Relaxed structures: Zn5SSe3Te

One point defect at a time was put into Zn5SSe3Te: Te-on-Se antisite (site 2 of 3); Te interstitial; F interstitial. The perfect cell has 30 atoms. Its lattice was held, and the atoms relaxed.

Zn5SSe3Te (Cm), relaxed in r2SCAN:
{"group": "Cm", "cell": {"a": 6.987, "b": 4.034, "c": 16.625, "beta": 98.05}, "sites": [["S", "2a", 0.1471, 0, 0.4414], ["Se", "2a", 0.2507, 0.5, 0.2518], ["Se", "2a", 0.3513, 0, 0.0541], ["Se", "2a", 0.4523, 0.5, 0.8563], ["Te", "2a", 0.049, 0.5, 0.6472], ["Zn", "2a", 0.0017, 0, 0.0054], ["Zn", "2a", 0.1025, 0.5, 0.8072], ["Zn", "2a", 0.194, 0, 0.5823], ["Zn", "2a", 0.3003, 0.5, 0.4012], ["Zn", "2a", 0.4011, 0, 0.2031]]}

Zn5SSe3Te (Cm), relaxed in PBEsol:
{"group": "Cm", "cell": {"a": 6.941, "b": 4.008, "c": 16.53, "beta": 98.05}, "sites": [["S", "2a", 0.353, 0.5, 0.5588], ["Se", "2a", 0.0476, 0, 0.1438], ["Se", "2a", 0.1488, 0.5, 0.9458], ["Se", "2a", 0.2492, 0, 0.748], ["Te", "2a", 0.451, 0, 0.3526], ["Zn", "2a", 0.0988, 0.5, 0.7968], ["Zn", "2a", 0.1996, 0, 0.5986], ["Zn", "2a", 0.3061, 0.5, 0.4179], ["Zn", "2a", 0.3974, 0, 0.193], ["Zn", "2a", 0.4984, 0.5, 0.9947]]}

A neutral Te-on-Se antisite (site 2 of 3) in Zn5SSe3Te (Cm), 30-atom cell, relaxed in r2SCAN:
30
Lattice="-6.051 -3.4935 0 6.051 -3.4935 0 2.017 1.1645 16.4614" pbc="T T T"
Se -2.02 -3.495 2.378
Se 2.018 -3.487 2.383
Se 0.006 -0.002 2.383
Zn 0 -4.657 3.168
Zn -2.016 -1.165 3.168
Zn 2.02 -1.163 3.184
Te -0.008 -4.654 5.789
Te -2.018 -1.173 5.789
Te 2.024 -1.161 5.8
Zn 2.005 -5.814 6.846
Zn 0.008 -2.324 6.846
Zn 4.036 -2.344 6.846
S 2.002 -5.813 9.157
S 0.014 -2.321 9.157
S 4.034 -2.347 9.157
Zn -2.018 -3.494 9.74
Zn 2.017 -3.493 9.835
Zn 0 0 9.835
Te -2.016 -3.493 12.329
Se 2.017 -3.493 12.303
Se 0.001 0 12.303
Zn 0.105 -4.718 13.174
Zn 4.034 -4.537 13.174
Zn 1.914 -1.224 13.175
Se 0.015 -4.668 15.613
Se 4.033 -4.64 15.613
Se 2.001 -1.174 15.614
Zn -4.027 -2.334 16.401
Zn -0.009 -2.334 16.397
Zn 4.033 -2.32 16.401

A neutral Te-on-Se antisite (site 2 of 3) in Zn5SSe3Te (Cm), 30-atom cell, relaxed in PBEsol:
30
Lattice="-6.0113 -3.4706 0 6.0113 -3.4706 0 2.0038 1.1569 16.367" pbc="T T T"
Se -2.007 -3.472 2.365
Se 2.006 -3.464 2.371
Se 0.007 -0.002 2.371
Zn 0 -4.626 3.151
Zn -2.002 -1.157 3.151
Zn 2.007 -1.155 3.168
Te -0.009 -4.623 5.753
Te -2.005 -1.167 5.753
Te 2.011 -1.153 5.766
Zn 1.991 -5.775 6.811
Zn 0.008 -2.309 6.811
Zn 4.009 -2.33 6.811
S 1.989 -5.776 9.108
S 0.013 -2.306 9.108
S 4.008 -2.331 9.108
Zn -2.005 -3.471 9.681
Zn 2.003 -3.47 9.774
Zn 0 0 9.774
Se 2.004 -3.47 12.228
Se 0.001 0 12.228
Te -2.003 -3.47 12.257
Zn 0.105 -4.688 13.098
Zn 4.008 -4.506 13.098
Zn 1.9 -1.216 13.098
Se 0.014 -4.638 15.523
Se 4.006 -4.61 15.523
Se 1.988 -1.166 15.523
Zn -4 -2.319 16.307
Zn -0.009 -2.319 16.303
Zn 4.006 -2.305 16.307

A neutral Te interstitial in Zn5SSe3Te (Cm), 30-atom cell, relaxed in r2SCAN:
31
Lattice="-6.051 -3.4935 0 6.051 -3.4935 0 2.017 1.1645 16.4614" pbc="T T T"
Se 2.008 -3.535 2.289
Se 6.045 -3.46 2.35
Se -2.071 -3.45 2.301
Zn -0.065 -4.605 3.038
Zn 1.996 -1.213 2.984
Zn 4.043 -4.626 3.127
Te -0.19 -4.638 5.631
Te 1.942 -1.328 5.58
Te 4.064 -4.617 5.755
Zn 1.93 -5.831 6.202
Zn -0.044 -2.408 6.85
Zn 3.937 -2.303 6.9
Te -4.28 -3.198 8.588
S -0.052 -2.55 9.168
S 4.023 -2.32 9.209
Zn -0.406 -0.32 9.895
Zn -1.815 -3.668 10.122
Zn 1.999 -3.102 10.057
S 2.6 -5.273 10.285
Se 6.089 -3.453 12.298
Se -1.89 -3.504 12.538
Se 2.06 -3.287 12.541
Zn 4.085 -4.585 13.124
Zn 0.13 -4.647 13.186
Zn 2.046 -0.999 13.252
Se 0.041 -4.638 15.62
Se 4.05 -4.628 15.562
Se 2.032 -1.093 15.667
Zn 0.005 -2.289 16.328
Zn 4.06 -2.313 16.317
Zn 2.051 -5.761 16.396

A neutral Te interstitial in Zn5SSe3Te (Cm), 30-atom cell, relaxed in PBEsol:
31
Lattice="-6.0113 -3.4706 0 6.0113 -3.4706 0 2.0038 1.1569 16.367" pbc="T T T"
Se 2 -3.503 2.277
Se -2.051 -3.42 2.287
Se 6.015 -3.426 2.339
Zn -0.057 -4.565 3.031
Zn 1.989 -1.195 2.972
Zn 4.024 -4.587 3.101
Te -0.192 -4.589 5.61
Te 1.933 -1.306 5.559
Te 4.052 -4.566 5.706
Zn 1.926 -5.767 6.173
Zn -0.044 -2.369 6.826
Zn 3.914 -2.282 6.869
Te -4.215 -3.215 8.534
S -0.08 -2.536 9.119
S 3.994 -2.341 9.156
Zn -0.394 -0.334 9.837
Zn -1.845 -3.657 10.04
Zn 1.968 -3.096 9.98
S 2.497 -5.257 10.313
Se 6.06 -3.434 12.221
Se -1.874 -3.485 12.448
Se 2.053 -3.269 12.463
Zn 4.067 -4.561 13.028
Zn 0.136 -4.622 13.101
Zn 2.042 -0.989 13.176
Se 0.043 -4.609 15.524
Se 4.027 -4.599 15.459
Se 2.022 -1.086 15.579
Zn 0.006 -2.275 16.23
Zn 4.037 -2.3 16.219
Zn 2.044 -5.719 16.301

A neutral F interstitial in Zn5SSe3Te (Cm), 30-atom cell, relaxed in r2SCAN:
31
Lattice="-6.051 -3.4935 0 6.051 -3.4935 0 2.017 1.1645 16.4614" pbc="T T T"
Se -1.952 -3.533 2.245
Se 2.081 -3.53 2.245
Se 0.066 -0.037 2.298
Zn 0.065 -4.68 3.047
Zn -1.966 -1.21 3.042
Zn 2.096 -1.21 3.047
Te 0.066 -4.562 5.679
Te -2.067 -1.269 5.676
Te 2.198 -1.269 5.679
Zn -4.143 -2.467 6.941
Zn 4.274 -2.468 6.94
Zn 0.064 -2.164 6.94
F 0.065 -0.038 7.66
S 0.065 -2.493 9.218
S -3.86 -2.304 9.219
S 3.99 -2.304 9.218
Zn 0.064 -0.038 9.704
Zn -1.952 -3.531 9.864
Zn 2.082 -3.531 9.864
Se 0.064 -0.038 12.201
Se -1.949 -3.532 12.313
Se 2.083 -3.528 12.313
Zn 0.069 -4.72 13.04
Zn -1.935 -1.192 13.04
Zn 2.063 -1.186 13.04
Se 0.07 -4.707 15.498
Se -1.952 -1.202 15.498
Se 2.075 -1.192 15.498
Zn -3.966 -2.365 16.294
Zn 0.064 -2.372 16.253
Zn 4.094 -2.365 16.253

A neutral F interstitial in Zn5SSe3Te (Cm), 30-atom cell, relaxed in PBEsol:
31
Lattice="-6.0113 -3.4706 0 6.0113 -3.4706 0 2.0038 1.1569 16.367" pbc="T T T"
Se -1.939 -3.51 2.233
Se 2.067 -3.507 2.233
Se 0.066 -0.037 2.289
Zn 0.065 -4.648 3.034
Zn -1.954 -1.203 3.029
Zn 2.083 -1.202 3.034
Te 0.065 -4.532 5.645
Te -2.053 -1.26 5.642
Te 2.183 -1.26 5.645
Zn -4.101 -2.442 6.896
Zn 4.231 -2.443 6.895
Zn 0.064 -2.167 6.895
F 0.065 -0.037 7.604
S 0.064 -2.468 9.168
S -3.841 -2.292 9.169
S 3.97 -2.293 9.168
Zn 0.064 -0.038 9.654
Zn -1.939 -3.508 9.802
Zn 2.068 -3.508 9.802
Se 0.064 -0.038 12.133
Se -1.935 -3.509 12.239
Se 2.07 -3.504 12.239
Zn 0.07 -4.688 12.967
Zn -1.922 -1.184 12.967
Zn 2.051 -1.178 12.967
Se 0.069 -4.676 15.409
Se -1.941 -1.195 15.409
Se 2.061 -1.184 15.409
Zn 0.063 -2.357 16.161
Zn -3.941 -2.35 16.206
Zn 4.067 -2.35 16.161
